Computed properties of KAgCu6O4 (R-3m)

KAgCu6O4 was modelled from AgCu3O2 (R-3m; itself made from Cu2O by substitution) by replacing 50% of the Ag by K in an ordered pattern.

VASP relaxed the cell in PBEsol, with PBE PAW potentials (O, K_sv, Cu, Ag), a 520 eV cutoff, Gaussian smearing of 0.02 eV. That geometry also served for the hybrid HSEsol (VASP). A copy was also relaxed with the machine-learned potential MACE-MPA-0.

Computing times, on virtual CPUs of a shared server
Method | k-points | One run
PBEsol (VASP) | 5×5×5 | 4.9 min on 1 CPU
mBJ (VASP) | 5×5×5 | 20 min on 2 CPUs
HSEsol (VASP) | 3×3×3 | 5.1 min on 12 CPUs
MACE-MPA-0 | n/a | under 1 s on 1 CPU
One run is the wall time to compute the 12-atom cell from scratch, at fixed geometry with those k-points, plus any analysis of its bands, orbitals and charges, which differs between methods.

The crystal is trigonal (R-3m). Its primitive cell in extended XYZ format, in Å:
12
Lattice="-5.9888 0 0 2.9944 -5.1864 0 0 3.4576 5.8205" pbc="T T T"
O 0 0 1.938
O -2.994 1.729 4.988
O 0 -3.458 0.972
O -2.994 -1.729 3.743
Cu 0 -1.729 1.455
Cu -2.994 0 4.365
Cu -4.492 0.864 1.455
Cu -1.497 2.593 4.365
Cu -1.497 0.864 1.455
Cu -4.492 2.593 4.365
K 0 0 4.365
Ag -2.994 -1.729 1.455

At 0 K, PBEsol finds it unstable, with imaginary vibration at the zone centre (down to 46i cm⁻¹).

Property | Method and value
Band gap (eV) | PBEsol gives 1.03, HSEsol gives 2.35
Formation energy (eV/atom) | PBEsol gives −0.451, MACE-MPA-0 gives −0.544
Volume per atom (Å³) | PBEsol gives 15.07, MACE-MPA-0 gives 15.99

In PBEsol the conduction edge is mainly Cu d. In GPAW, PBEsol gives a formation energy of −0.401 eV/atom.